Cubic Na2MnF6 from first principles

This crystal was built from Rb2MnF6 (Fm-3m) by replacing Rb by Na.

VASP relaxed the cell in PBEsol, with PBE PAW potentials (F, Na_pv, Mn_pv), a 520 eV cutoff, Gaussian smearing of 0.02 eV. That geometry also served for the hybrid PBE0 (VASP) and LDA+U (GPAW; U = 3.9 eV on Mn 3d).

Computing times, on virtual CPUs of a shared server
Method | k-points | One run
PBEsol (VASP) | 5×5×5 | not given
LDA+U (GPAW) | 5×5×5 | 93 s on 2 CPUs
r2SCAN (Quantum ESPRESSO) | 5×5×5 | not given
PBE0 (VASP) | 3×3×3 | not given
One run is the wall time to compute the 9-atom cell from scratch, at fixed geometry with those k-points, plus any analysis of its bands, orbitals and charges, which differs between methods.

A machine-learned potential finds that this structure, once disturbed, distorts and gains at least 66 meV per atom. The PBE0 k-mesh misses a band edge, which was reached by a step of 0.09 eV along the PBEsol bands. The formation energy's elemental references include antiferromagnetic fcc Mn. The spins were started parallel, and another order may lie lower.

The crystal is cubic (Fm-3m). Its primitive cell in extended XYZ format, in Å:
9
Lattice="0 3.8224 3.8224 3.8224 0 3.8224 3.8224 3.8224 0" pbc="T T T"
F 3.822 3.822 5.839
F 3.822 5.839 3.822
F 3.822 1.806 3.822
F 3.822 3.822 1.806
F 5.839 3.822 3.822
F 1.806 3.822 3.822
Mn 0 0 0
Na 1.911 1.911 1.911
Na 5.734 5.734 5.734

Band gap (eV): PBEsol gives 2.37, PBE0 gives 6.29, LDA+U gives 3.58
Formation energy (eV/atom): PBEsol gives −2.569
Spin moment per atom (μB): PBEsol gives 0.33, PBE0 gives 0.33, LDA+U gives 0.33
Volume per atom (Å³): PBEsol gives 12.41
Bulk modulus (GPa): PBEsol gives 29

In PBEsol the valence edge is mainly Mn d and F p; the conduction edge is mainly Mn d. The machine-learned potential MACE-MPA-0 disagrees on the volume per atom, giving 13.80 Å³.

At 0 K, PBEsol finds it unstable, with imaginary vibration at the zone centre (down to 110i cm⁻¹).